Relaxed structures: VPd3

In VPd3, one Pd atom in 24 (site 1 of 2) was replaced by Cd or Pb. All runs used one cell of 32 atoms, in which the atoms and the lattice relaxed.

Pb substituting for Pd (site 1 of 2) in VPd3 (I4/mmm), 1 in 24, spin-polarized, relaxed in r2SCAN:
{"group": "P4/mmm", "cell": {"a": 7.791, "c": 7.791}, "sites": [["Pb", "1b", 0, 0, 0.5], ["Pd", "1d", 0.5, 0.5, 0.5], ["Pd", "2e", 0, 0.5, 0.5], ["Pd", "4j", 0.2487, 0.2487, 0], ["Pd", "8s", 0, 0.2534, 0.2485], ["Pd", "8t", 0.2508, 0.5, 0.2471], ["V", "1a", 0, 0, 0], ["V", "1c", 0.5, 0.5, 0], ["V", "2f", 0, 0.5, 0], ["V", "4k", 0.2637, 0.2637, 0.5]]}
